Relaxed structures: MgZn2S2Se

In MgZn2S2Se, every Mg atom was replaced by Be, Ca or Cd. Each began in the structure of MgZn2S2Se, and the atoms and the lattice relaxed within its symmetry.

MgZn2S2Se (Imm2), relaxed in PBEsol (VASP):
{"group": "Imm2", "cell": {"a": 3.9, "b": 11.838, "c": 5.542}, "sites": [["Mg", "2b", 0, 0.5, 0.0193], ["S", "4d", 0, 0.326, 0.2583], ["Se", "2a", 0, 0, 0.2285], ["Zn", "4d", 0, 0.1743, 0.9929]]}

CdZn2S2Se (Imm2), relaxed in PBEsol (VASP):
{"group": "Imm2", "cell": {"a": 3.924, "b": 11.946, "c": 5.611}, "sites": [["Cd", "2b", 0, 0.5, 0.9793], ["S", "4d", 0, 0.3221, 0.7358], ["Se", "2a", 0, 0, 0.7848], ["Zn", "4d", 0, 0.1755, 0.0072]]}

CdZn2S2Se (Imm2), held on the lattice of MgZn2S2Se, relaxed in PBEsol (VASP):
{"group": "Imm2", "cell": {"a": 3.9, "b": 11.838, "c": 5.542}, "sites": [["Cd", "2b", 0, 0.5, 0.9785], ["S", "4d", 0, 0.322, 0.7352], ["Se", "2a", 0, 0, 0.7852], ["Zn", "4d", 0, 0.1756, 0.0079]]}
